Relaxed structures: BeS

Biaxial strain was applied to BeS in the (11-20) plane. Positive strain is tensile. The atoms and the rest of the lattice relaxed, so that the only stress is the imposed one.

BeS (P63mc), relaxed in SCAN0 (VASP):
{"group": "P6_3mc", "cell": {"a": 3.415, "c": 5.639}, "sites": [["Be", "2b", "1/3", "2/3", 0.0005], ["S", "2b", "1/3", "2/3", 0.3736]]}

BeS (P63mc), -1.5% biaxial strain in the (11-20) plane, relaxed in r2SCAN (VASP):
{"group": "Cmc2_1", "cell": {"a": 3.464, "b": 5.864, "c": 5.581}, "sites": [["Be", "4a", 0, 0.3335, 0.0005], ["S", "4a", 0, 0.331, 0.6254]]}

BeS (P63mc), -1.5% biaxial strain in the (11-20) plane, relaxed in PBEsol (Quantum ESPRESSO):
{"group": "Cmc2_1", "cell": {"a": 3.439, "b": 5.819, "c": 5.539}, "sites": [["Be", "4a", 0, 0.3333, 0.0006], ["S", "4a", 0, 0.3309, 0.6253]]}

BeS (P63mc), -1.5% biaxial strain in the (11-20) plane, relaxed in LDA (GPAW):
{"group": "Cmc2_1", "cell": {"a": 3.416, "b": 5.78, "c": 5.506}, "sites": [["Be", "4a", 0, 0.3332, 0.0005], ["S", "4a", 0, 0.3309, 0.6254]]}

BeS (P63mc), -1.5% biaxial strain in the (11-20) plane, relaxed in SCAN0 (VASP):
{"group": "Cmc2_1", "cell": {"a": 3.441, "b": 5.827, "c": 5.554}, "sites": [["Be", "4a", 0, 0.3331, 0.0001], ["S", "4a", 0, 0.3316, 0.6258]]}

BeS (P63mc), -0.75% biaxial strain in the (11-20) plane, relaxed in r2SCAN (VASP):
{"group": "Cmc2_1", "cell": {"a": 3.45, "b": 5.908, "c": 5.624}, "sites": [["Be", "4a", 0, 0.3334, 0.0002], ["S", "4a", 0, 0.3322, 0.6257]]}

BeS (P63mc), -0.75% biaxial strain in the (11-20) plane, relaxed in PBEsol (Quantum ESPRESSO):
{"group": "Cmc2_1", "cell": {"a": 3.425, "b": 5.864, "c": 5.581}, "sites": [["Be", "4a", 0, 0.3333, 0.0002], ["S", "4a", 0, 0.3322, 0.6257]]}

BeS (P63mc), -0.75% biaxial strain in the (11-20) plane, relaxed in LDA (GPAW):
{"group": "Cmc2_1", "cell": {"a": 3.401, "b": 5.824, "c": 5.548}, "sites": [["Be", "4a", 0, 0.3333, 0.0001], ["S", "4a", 0, 0.3322, 0.6258]]}

BeS (P63mc), -0.75% biaxial strain in the (11-20) plane, relaxed in SCAN0 (VASP):
{"group": "Cmc2_1", "cell": {"a": 3.428, "b": 5.871, "c": 5.596}, "sites": [["Be", "4a", 0, 0.3332, 0.9998], ["S", "4a", 0, 0.3325, 0.6261]]}

BeS (P63mc), +0.75% biaxial strain in the (11-20) plane, relaxed in r2SCAN (VASP):
{"group": "Cmc2_1", "cell": {"a": 3.425, "b": 5.998, "c": 5.709}, "sites": [["Be", "4a", 0, 0.3332, 0.4997], ["S", "4a", 0, 0.3343, 0.1262]]}

BeS (P63mc), +0.75% biaxial strain in the (11-20) plane, relaxed in PBEsol (Quantum ESPRESSO):
{"group": "Cmc2_1", "cell": {"a": 3.399, "b": 5.952, "c": 5.666}, "sites": [["Be", "4a", 0, 0.3333, 0.4996], ["S", "4a", 0, 0.3344, 0.1263]]}

BeS (P63mc), +0.75% biaxial strain in the (11-20) plane, relaxed in LDA (GPAW):
{"group": "Cmc2_1", "cell": {"a": 3.375, "b": 5.912, "c": 5.632}, "sites": [["Be", "4a", 0, 0.3334, 0.4995], ["S", "4a", 0, 0.3343, 0.1264]]}

BeS (P63mc), +0.75% biaxial strain in the (11-20) plane, relaxed in SCAN0 (VASP):
{"group": "Cmc2_1", "cell": {"a": 3.404, "b": 5.96, "c": 5.681}, "sites": [["Be", "4a", 0, 0.3334, 0.4993], ["S", "4a", 0, 0.3341, 0.1266]]}

BeS (P63mc), +1.5% biaxial strain in the (11-20) plane, relaxed in r2SCAN (VASP):
{"group": "Cmc2_1", "cell": {"a": 3.414, "b": 6.042, "c": 5.751}, "sites": [["Be", "4a", 0, 0.3331, 0.4996], ["S", "4a", 0, 0.3352, 0.1263]]}

BeS (P63mc), +1.5% biaxial strain in the (11-20) plane, relaxed in PBEsol (Quantum ESPRESSO):
{"group": "Cmc2_1", "cell": {"a": 3.387, "b": 5.997, "c": 5.708}, "sites": [["Be", "4a", 0, 0.3333, 0.4994], ["S", "4a", 0, 0.3353, 0.1265]]}

BeS (P63mc), +1.5% biaxial strain in the (11-20) plane, relaxed in LDA (GPAW):
{"group": "Cmc2_1", "cell": {"a": 3.364, "b": 5.956, "c": 5.673}, "sites": [["Be", "4a", 0, 0.3334, 0.4993], ["S", "4a", 0, 0.3352, 0.1266]]}

BeS (P63mc), +1.5% biaxial strain in the (11-20) plane, relaxed in SCAN0 (VASP):
{"group": "Cmc2_1", "cell": {"a": 3.393, "b": 6.004, "c": 5.723}, "sites": [["Be", "4a", 0, 0.3334, 0.4991], ["S", "4a", 0, 0.3349, 0.1268]]}

BeS (P63mc), +1.5% biaxial strain in the (11-20) plane, other dimensions held, relaxed in r2SCAN (VASP):
{"group": "Cmc2_1", "cell": {"a": 3.437, "b": 6.042, "c": 5.751}, "sites": [["Be", "4a", 0, 0.3332, 0.4997], ["S", "4a", 0, 0.3346, 0.1262]]}

BeS (P63mc), +1.5% biaxial strain in the (11-20) plane, other dimensions held, relaxed in PBEsol (Quantum ESPRESSO):
{"group": "Cmc2_1", "cell": {"a": 3.411, "b": 5.997, "c": 5.708}, "sites": [["Be", "4a", 0, 0.3333, 0.4996], ["S", "4a", 0, 0.3346, 0.1263]]}

BeS (P63mc), +1.5% biaxial strain in the (11-20) plane, other dimensions held, relaxed in LDA (GPAW):
{"group": "Cmc2_1", "cell": {"a": 3.388, "b": 5.956, "c": 5.673}, "sites": [["Be", "4a", 0, 0.3334, 0.4995], ["S", "4a", 0, 0.3346, 0.1264]]}

BeS (P63mc), +1.5% biaxial strain in the (11-20) plane, other dimensions held, relaxed in SCAN0 (VASP):
{"group": "Cmc2_1", "cell": {"a": 3.415, "b": 6.004, "c": 5.723}, "sites": [["Be", "4a", 0, 0.3333, 0.4993], ["S", "4a", 0, 0.3344, 0.1266]]}
